Relaxed structures: Ti2CoPtSi2

A uniaxial stress strained Ti2CoPtSi2 along [100]. Positive strain is tensile. Indices refer to the conventional cell of the ordered crystal (P21/m). The atoms and the rest of the lattice relaxed, so that the only stress is the imposed one.

Ti2CoPtSi2 (P21/m), +1.2% uniaxial strain along [100], relaxed in PBEsol (VASP):
{"group": "P2_1/m", "cell": {"a": 6.26, "b": 3.695, "c": 7.075, "beta": 90.85}, "sites": [["Co", "2e", 0.1406, 0.25, 0.9415], ["Pt", "2e", 0.346, 0.75, 0.4343], ["Si", "2e", 0.2222, 0.75, 0.1056], ["Si", "2e", 0.2586, 0.25, 0.6404], ["Ti", "2e", 0.0252, 0.25, 0.3114], ["Ti", "2e", 0.4819, 0.75, 0.8291]]}

Ti2CoPtSi2 (P21/m), +2.4% uniaxial strain along [100], relaxed in PBEsol (VASP):
{"group": "P2_1/m", "cell": {"a": 6.334, "b": 3.679, "c": 7.061, "beta": 90.86}, "sites": [["Co", "2e", 0.1387, 0.25, 0.941], ["Pt", "2e", 0.3466, 0.75, 0.4344], ["Si", "2e", 0.2221, 0.75, 0.1055], ["Si", "2e", 0.2588, 0.25, 0.6407], ["Ti", "2e", 0.0249, 0.25, 0.3119], ["Ti", "2e", 0.4826, 0.75, 0.8297]]}

Ti2CoPtSi2 (P21/m), +3.6% uniaxial strain along [100], relaxed in PBEsol (VASP):
{"group": "P2_1/m", "cell": {"a": 6.408, "b": 3.662, "c": 7.047, "beta": 90.88}, "sites": [["Co", "2e", 0.1368, 0.25, 0.9405], ["Pt", "2e", 0.3471, 0.75, 0.4346], ["Si", "2e", 0.222, 0.75, 0.1054], ["Si", "2e", 0.2587, 0.25, 0.641], ["Ti", "2e", 0.0247, 0.25, 0.3124], ["Ti", "2e", 0.4832, 0.75, 0.8303]]}

Ti2CoPtSi2 (P21/m), +3.6% uniaxial strain along [100], other dimensions held, relaxed in PBEsol (VASP):
{"group": "P2_1/m", "cell": {"a": 6.408, "b": 3.713, "c": 7.091, "beta": 90.88}, "sites": [["Co", "2e", 0.1376, 0.25, 0.9409], ["Pt", "2e", 0.3469, 0.75, 0.4348], ["Si", "2e", 0.2219, 0.75, 0.1049], ["Si", "2e", 0.2593, 0.25, 0.64], ["Ti", "2e", 0.0244, 0.25, 0.3111], ["Ti", "2e", 0.4835, 0.75, 0.8292]]}
